Tetragonal CaTi2Au3 from first principles

CaTi2Au3 was modelled from CaTi2Ir3 (P4/mmm) by replacing Ir by Au.

We optimised the atoms and lattice with plane-wave PBEsol in our DFT code, keeping the symmetry. For comparison we relaxed it with the hybrid HSE06 (our DFT code) and the machine-learned potential SevenNet-0.

Computing times, on virtual CPUs of a shared AMD EPYC server
Method | k-points | One run
PBEsol (our DFT code) | 13×13×4 | 74 s on 1 CPU
r2SCAN (VASP) | 13×13×4 | not given
MS1 (VASP) | 13×13×4 | not given
HSE06 (our DFT code) | 11×11×3 | 70 s on 8 CPUs
SevenNet-0 | n/a | under 1 s on 1 CPU
PBEsol+DMFT (w2dynamics) | 12×12×4 | not given
One run is the wall time to compute the 6-atom cell from scratch, at fixed geometry with those k-points, plus any analysis of its bands, orbitals and charges, which differs between methods. DMFT's k-points and times are for primitive cells, which can have fewer atoms, and one run covers its bands and all the iterations of its loop.

A machine-learned potential finds that this structure, once disturbed, distorts and gains at least 23 meV per atom. PBEsol: This metal's shear constants change too much with the k-mesh or smearing to give. HSE06 tends to make a metal's bands too wide and its moments too large, so a GGA is often nearer to measurement. The density of states is a broadened average over interpolated bands, and can be 20% or more from the value at the Fermi level itself. Bulk CaTi2Au3 was computed with parallel spins. At its relaxed geometry under PBEsol, one antiparallel start ends within 15 meV per magnetic atom, so the true order is left open.

{"space_group": "P4/mmm (No. 123)", "abc_angstrom": [3.328, 3.328, 10.087], "angles": [90, 90, 90], "sites": [["Ca", "1a", 0, 0, 0], ["Ti", "2g", 0, 0, 0.3471], ["Au", "1d", 0.5, 0.5, 0.5], ["Au", "2h", 0.5, 0.5, 0.2084]]}

At 0 K, SevenNet-0 finds it unstable, with imaginary vibration in a supercell of 24 atoms (down to 37i cm⁻¹).

Formation energy (eV/atom): PBEsol gives −0.473, SevenNet-0 gives −0.545
Spin moment per atom (μB): PBEsol gives 0.22, HSE06 gives 0.43
Volume per atom (Å³): PBEsol gives 18.62, SevenNet-0 gives 19.47
Bulk modulus (GPa): PBEsol gives 108, SevenNet-0 gives 90
Density of states at E_F (states/eV per atom): PBEsol gives 1.06, HSE06 gives 0.45

It has no band gap in PBEsol, and the states at the Fermi level are mainly Ti d. It has none in HSE06 either. All-electron LDA in the program FLEUR disagrees on the spin moment per atom, giving 0.05 μB. Dynamical mean-field theory (PBEsol+DMFT in w2dynamics; U = 3.7 eV and J = 0.57 eV on Ti d) describes the paramagnet at 600 K. Such results depend on U and J. The paramagnet is a Fermi liquid. It has a mass enhancement of 1.4 and no large unscreened d moment.